Relaxed structures: VSe

The outermost plane of Se on both faces of a (11-20) film of VSe was replaced by P or S. The film has 16 atoms in its cell. They relaxed, at the in-plane lattice that an earlier step gave it.

A (11-20) film of VSe, about 7 Å thick, spin-polarized, not the ground state, relaxed in PBEsol (GPAW):
16
Lattice="5.7756 0 0 0 6.3393 0 0 0 18.4729" pbc="T T F"
Se 4.332 1.283 6.249
Se 1.444 5.056 6.249
V 0 3.17 7.007
V 2.888 3.17 7.007
V 0 0 7.963
V 2.888 0 7.963
Se 1.444 2.017 8.564
Se 4.332 4.322 8.564
Se 4.332 1.152 9.909
Se 1.444 5.187 9.909
V 0 3.17 10.51
V 2.888 3.17 10.51
V 0 0 11.466
V 2.888 0 11.466
Se 1.444 1.887 12.224
Se 4.332 4.452 12.224

A (11-20) film of VSe, about 7 Å thick, spin-polarized, not the ground state, relaxed in PBE (SIESTA):
16
Lattice="5.7756 0 0 0 6.3393 0 0 0 18.4729" pbc="T T F"
Se 4.332 1.228 6.028
Se 1.444 5.111 6.028
V 0 3.17 6.796
V 2.888 3.17 6.796
V 0 0 7.852
V 2.888 0 7.852
Se 1.444 2.059 8.499
Se 4.332 4.28 8.499
Se 4.332 1.111 9.974
Se 1.444 5.229 9.974
V 0 3.17 10.621
V 2.888 3.17 10.621
V 0 0 11.677
V 2.888 0 11.677
Se 1.444 1.942 12.445
Se 4.332 4.398 12.445

A (11-20) film of VSe, about 7 Å thick, with P for the outermost Se, spin-polarized, relaxed in PBEsol (GPAW):
16
Lattice="5.7756 0 0 0 6.3393 0 0 0 18.9755" pbc="T T F"
P 4.332 1.585 6.188
P 1.444 4.754 6.188
V 0 0 7.096
V 2.888 0 7.096
V 0 3.17 7.096
V 2.888 3.17 7.096
Se 1.444 1.585 8.322
Se 4.332 4.754 8.322
Se 4.332 1.585 10.653
Se 1.444 4.754 10.653
V 0 0 11.879
V 2.888 0 11.879
V 0 3.17 11.879
V 2.888 3.17 11.879
P 1.444 1.585 12.787
P 4.332 4.755 12.787

A (11-20) film of VSe, about 7 Å thick, with P for the outermost Se, spin-polarized, relaxed in PBE (SIESTA):
16
Lattice="5.7756 0 0 0 6.3393 0 0 0 18.9755" pbc="T T F"
P 4.332 1.585 5.765
P 1.444 4.754 5.765
V 0 0 6.752
V 2.888 0 6.752
V 0 3.17 6.752
V 2.888 3.17 6.752
Se 1.444 1.585 8.094
Se 4.332 4.754 8.094
Se 4.332 1.585 10.881
Se 1.444 4.754 10.881
V 0 0 12.224
V 2.888 0 12.224
V 0 3.17 12.224
V 2.888 3.17 12.224
P 1.444 1.585 13.211
P 4.332 4.754 13.211

A (11-20) film of VSe, about 7 Å thick, with S for the outermost Se, spin-polarized, relaxed in PBEsol (GPAW):
16
Lattice="5.7756 0 0 0 6.3393 0 0 0 18.9755" pbc="T T F"
S 4.332 1.585 6.145
S 1.444 4.754 6.145
V 0 0 7.107
V 2.888 0 7.107
V 0 3.17 7.107
V 2.888 3.17 7.107
Se 1.444 1.585 8.354
Se 4.332 4.754 8.354
Se 4.332 1.585 10.621
Se 1.444 4.754 10.621
V 0 0 11.869
V 2.888 0 11.869
V 0 3.17 11.869
V 2.888 3.17 11.869
S 1.444 1.585 12.831
S 4.332 4.754 12.831

A (11-20) film of VSe, about 7 Å thick, with S for the outermost Se, spin-polarized, relaxed in PBE (SIESTA):
16
Lattice="5.7756 0 0 0 6.3393 0 0 0 18.9755" pbc="T T F"
S 4.332 1.585 5.677
S 1.444 4.754 5.677
V 0 0 6.73
V 2.888 0 6.73
V 0 3.17 6.73
V 2.888 3.17 6.73
Se 1.444 1.585 8.095
Se 4.332 4.754 8.095
Se 4.332 1.585 10.881
Se 1.444 4.754 10.881
V 0 0 12.245
V 2.888 0 12.245
V 0 3.17 12.245
V 2.888 3.17 12.245
S 1.444 1.585 13.299
S 4.332 4.754 13.299
